NbRuFeIn (F-43m)

NbRuFeIn was modelled from TaRuFeAl (F-43m) by replacing Al by In, then replacing Ta by Nb.

We optimised the atoms and lattice with plane-wave r2SCAN in our DFT code, keeping the symmetry. We then ran RPA@r2SCAN (VASP) on the result. For comparison we relaxed it with the hybrid HSE06 (our DFT code) and PBEsol (our DFT code).

Computing times, on virtual CPUs of a shared AMD EPYC server
Method | k-points | One run
r2SCAN (our DFT code) | 11×11×11 | 33 s on 1 CPU
r2SCAN (VASP) | 11×11×11 | not given
PBEsol (our DFT code) | 11×11×11 | 23 s on 1 CPU
LAK (VASP) | 11×11×11 | not given
r2SCAN+SOC (VASP) | 11×11×11 | not given
HSE06 (our DFT code) | 9×9×9 | 41 s on 4 CPUs
HSE12s (our DFT code) | 9×9×9 | 53 s on 4 CPUs
RPA@r2SCAN (VASP) | n/a | not given
One run is the wall time to compute the 4-atom cell from scratch, at fixed geometry with those k-points, plus any analysis of its bands, orbitals and charges, which differs between methods. The RPA's time for a cell covers about twenty starts of its program, on the primitive cell and several k-meshes, which count as one run.

The properties listed below are for a state with no moment on Fe. The RPA's numerical error is about 5 meV per atom in a crystal with a clear gap and 15 in one without, or at times three times that, so it doesn't resolve smaller differences. Its formation energies count from magnetic elements whose own energies can be 0.1 to 0.2 eV per atom off. The density of states is a broadened average over interpolated bands, and can be 20% or more from the value at the Fermi level itself.

{"space_group": "F-43m (No. 216)", "abc_angstrom": [6.231, 6.231, 6.231], "angles": [90, 90, 90], "sites": [["In", "4b", 0, 0, 0.5], ["Fe", "4c", 0.25, 0.25, 0.25], ["Ru", "4d", 0.25, 0.25, 0.75], ["Nb", "4a", 0, 0, 0]]}

At 0 K, PBEsol finds no imaginary vibration at the zone centre.

Property | r2SCAN | HSE06 | PBEsol | RPA@r2SCAN
Band gap (eV) | 0.17 | 0.90 | 0.00 | n/a
Formation energy (eV/atom) | −0.063 | −0.015 | −0.122 | −0.166
Volume per atom (Å³) | 15.12 | 15.01 | 14.86 | n/a
Bulk modulus (GPa) | 217 | 219 | 222 | n/a
Density of states at E_F (states/eV per atom) | n/a | n/a | 0.26 | n/a
Shear modulus (GPa) | 108 | 124 | 96 | n/a

The r2SCAN gap is so narrow that the bands may be crossed or inverted. The hybrid HSE12s in our DFT code disagrees on the band gap, giving 1.16 eV.